Relaxed structures: MnCoGe

In MnCoGe, every Ge atom was replaced by Si or Sn. Each began in the structure of MnCoGe, and the atoms and the lattice relaxed within its symmetry.

MnCoSi (P63/mmc), spin-polarized, relaxed in PBEsol (GPAW):
{"group": "P6_3/mmc", "cell": {"a": 3.93, "c": 4.925}, "sites": [["Co", "2d", "1/3", "2/3", 0.75], ["Mn", "2a", 0, 0, 0], ["Si", "2c", "1/3", "2/3", 0.25]]}

MnCoSi (P63/mmc), held on the lattice of MnCoGe, spin-polarized, relaxed in PBEsol (GPAW):
{"group": "P6_3/mmc", "cell": {"a": 4.03, "c": 5.032}, "sites": [["Co", "2d", "1/3", "2/3", 0.75], ["Mn", "2a", 0, 0, 0], ["Si", "2c", "1/3", "2/3", 0.25]]}
